Relaxed structures: LaLuO3

Films of LaLuO3 were cut with (0001) or (10-11) faces. Each has the bulk's composition, and bare surfaces. Indices refer to the conventional cell of the ordered crystal (R-3). The in-plane lattice was held at the bulk's, and all atoms relaxed.

LaLuO3 (R-3), relaxed in HSE06 (VASP):
{"group": "R-3", "cell": {"a": 5.899, "c": 15.509}, "sites": [["La", "6c", 0, 0, 0.1332], ["Lu", "6c", 0, 0, 0.3518], ["O", "18f", 0.0234, 0.721, 0.2536]]}

The (0001) surface of LaLuO3 (R-3), 10.2 Å film, relaxed in HSE06 (VASP):
20
Lattice="5.9021 0 0 -2.951 5.1113 0 0 0 22.1758" pbc="T T F"
La 0 3.408 6.549
O 4.014 0.018 7.337
O 0.96 1.626 7.337
O 3.879 3.467 7.337
Lu 2.951 1.704 8.316
Lu 0 0 8.665
O 1.951 0.284 9.748
O 4.681 1.547 9.748
O 2.222 3.28 9.748
La 0 3.408 10.52
La 2.951 1.704 11.656
O 0.729 1.831 12.428
O -1.73 3.564 12.428
O 1 4.828 12.428
Lu 0 0 13.511
Lu 0 3.408 13.86
O -0.928 1.644 14.839
O 1.991 3.485 14.839
O -1.063 5.093 14.839
La 2.951 1.704 15.626

The (0001) surface of LaLuO3 (R-3), 10.2 Å film, relaxed in PBEsol (VASP):
20
Lattice="5.8677 0 0 -2.9338 5.0816 0 0 0 22.1758" pbc="T T F"
La 0 3.388 6.576
O 3.99 0.008 7.401
O 0.946 1.622 7.401
O 3.866 3.451 7.401
Lu 2.934 1.694 8.361
Lu 0 0 8.724
O 1.921 0.312 9.791
O 4.637 1.507 9.791
O 2.244 3.262 9.791
La 0 3.388 10.497
La 2.934 1.694 11.678
O 0.69 1.82 12.384
O -1.703 3.574 12.384
O 1.013 4.769 12.384
Lu 0 0 13.452
Lu 0 3.388 13.815
O -0.932 1.63 14.775
O 1.988 3.459 14.775
O -1.056 5.073 14.775
La 2.934 1.694 15.6

The (0001) surface of LaLuO3 (R-3), 10.2 Å film, relaxed in r2SCAN (VASP):
20
Lattice="5.9012 0 0 -2.9506 5.1106 0 0 0 22.1758" pbc="T T F"
La 0 3.407 6.546
O 4.015 0.02 7.354
O 0.96 1.624 7.354
O 3.877 3.467 7.354
Lu 2.951 1.704 8.33
Lu 0 0 8.677
O 1.937 0.298 9.757
O 4.674 1.528 9.757
O 2.241 3.284 9.757
La 0 3.407 10.499
La 2.951 1.704 11.677
O 0.71 1.826 12.419
O -1.724 3.583 12.419
O 1.014 4.812 12.419
Lu 0 0 13.499
Lu 0 3.407 13.845
O -0.926 1.643 14.821
O 1.99 3.487 14.821
O -1.064 5.091 14.821
La 2.951 1.704 15.63

The (10-11) surface of LaLuO3 (R-3), 9.6 Å film, relaxed in HSE06 (VASP):
20
Lattice="6.1868 0.0105 0 -2.824 5.1826 0 0 0 22.1683" pbc="T T F"
O 4.02 2.999 6.627
La 2.139 4.003 6.872
Lu -0.883 2.654 8.239
O 0.077 4.626 8.217
O 5.679 0.432 8.259
O 1.458 2.499 8.512
Lu 1.475 0.52 9.378
O 4.23 3.502 9.898
La 1.79 4.351 10.206
O 2.923 0.605 11.08
O -0.088 0.94 11.089
La 4.409 2.387 11.962
O 1.968 3.237 12.27
Lu 1.361 1.025 12.791
O -1.447 4.229 13.656
O 3.343 1.123 13.909
Lu 0.894 4.073 13.929
O -0.065 2.102 13.952
La 4.059 2.735 15.296
O 2.179 3.739 15.542

The (10-11) surface of LaLuO3 (R-3), 9.6 Å film, relaxed in PBEsol (VASP):
20
Lattice="6.1245 -0.0039 0 -2.8075 5.1524 0 0 0 22.1683" pbc="T T F"
O 3.971 2.968 6.649
La 2.09 3.978 6.877
O 0.065 4.594 8.228
O 5.615 0.417 8.28
Lu -0.895 2.633 8.26
O 1.437 2.474 8.51
Lu 1.459 0.517 9.386
O 4.163 3.47 9.897
La 1.756 4.307 10.206
O 2.887 0.597 11.08
O -0.084 0.93 11.088
La 4.365 2.369 11.962
O 1.957 3.206 12.271
Lu 1.345 1.011 12.782
O -1.441 4.206 13.658
O 3.313 1.107 13.888
O -0.07 2.086 13.94
Lu 0.89 4.047 13.908
La 4.031 2.698 15.291
O 2.149 3.709 15.519

The (10-11) surface of LaLuO3 (R-3), 9.6 Å film, relaxed in r2SCAN (VASP):
20
Lattice="6.179 0.0068 0 -2.8236 5.1818 0 0 0 22.1683" pbc="T T F"
O 4.01 2.997 6.622
La 2.12 4.011 6.856
Lu -0.889 2.657 8.236
O 0.062 4.632 8.2
O 5.666 0.436 8.262
O 1.447 2.497 8.51
Lu 1.465 0.523 9.376
O 4.22 3.5 9.889
La 1.776 4.341 10.204
O 2.909 0.606 11.076
O -0.078 0.936 11.093
La 4.41 2.39 11.964
O 1.966 3.231 12.28
Lu 1.366 1.02 12.792
O -1.439 4.227 13.659
O 3.344 1.113 13.907
Lu 0.896 4.068 13.932
O -0.054 2.092 13.968
La 4.066 2.72 15.313
O 2.176 3.734 15.546
